TaRuSi (P21/m)

The starting structure is a calculated one from the Alexandria database (agm001012309).

How was it computed?
r2SCAN: meta-GGA DFT (our DFT code), gave the structure
HSE06: hybrid DFT (our DFT code), at the r2SCAN geometry

Computing times, on virtual CPUs of a shared Intel Xeon server
Method | k-points | One run
r2SCAN (our DFT code) | 5×9×3 | 3.7 min on 1 CPU
r2SCAN (VASP) | 5×9×3 | not given
r2SCAN+SOC (our DFT code) | 5×9×3 | 2.4 min on 4 CPUs
HSE06 (our DFT code) | 5×9×3 | 1.8 min on 8 CPUs
HISS+SOC (our DFT code) | 5×9×3 | 8.3 min on 16 CPUs
PBEsol+DMFT (w2dynamics) | 10×6×4 | not given
One run is the wall time to compute the 18-atom cell from scratch, at fixed geometry with those k-points, plus any analysis of its bands, orbitals and charges, which differs between methods. DMFT's k-points and times are for primitive cells, which can have fewer atoms, and one run covers its bands and all the iterations of its loop.

HSE06 tends to make a metal's bands too wide and its moments too large, so a GGA is often nearer to measurement. The density of states is a broadened average over interpolated bands, and can be 20% or more from the value at the Fermi level itself.

Where are the atoms?
The crystal is monoclinic (P21/m). Its primitive cell in fractional coordinates:
a, b, c = 6.409, 3.732, 10.988 Å; α, β, γ = 90°, 90.86°, 90°
Si 0.2366 0.75 0.4138
Si 0.7634 0.25 0.5862
Si 0.2762 0.75 0.752
Si 0.7238 0.25 0.248
Si 0.7669 0.75 0.9147
Si 0.2331 0.25 0.0853
Ru 0.017 0.75 0.5934
Ru 0.983 0.25 0.4066
Ru 0.1492 0.75 0.9584
Ru 0.8508 0.25 0.0416
Ru 0.6416 0.75 0.7027
Ru 0.3584 0.25 0.2973
Ta 0.014 0.75 0.2061
Ta 0.986 0.25 0.7939
Ta 0.5268 0.75 0.1164
Ta 0.4732 0.25 0.8836
Ta 0.659 0.75 0.4217
Ta 0.341 0.25 0.5783

What is known of its stability?
At 0 K, PBEsol in our DFT code finds no imaginary vibration at the zone centre, though the machine-learned potential MACE-MPA-0 finds a vibration that is very soft or unstable.

What does the calculation predict?
Property | r2SCAN | HSE06
Formation energy (eV/atom) | −0.676 | n/a
Volume per atom (Å³) | 14.60 | n/a
Density of states within 0.4 eV of E_F (states/eV per atom) | 0.58 | 0.45

It has no band gap in r2SCAN, and the states at the Fermi level are mainly Ru d and Ta d. It has none in HSE06 or HISS+SOC either. Dynamical mean-field theory (PBEsol+DMFT in w2dynamics; U = 4.7 eV and J = 0.62 eV on Ru d) describes the paramagnet at 600 K. Such results depend on U and J. The paramagnet is a Fermi liquid. It has a mass enhancement of 1.1 and no large unscreened d moment.

What has been measured?
A sample of this composition has been made, with a cell that fits Ima2 (“Superconducting properties of the non-centrosymmetric Superconductors TaXSi (X= Re, Ru)”, 2020).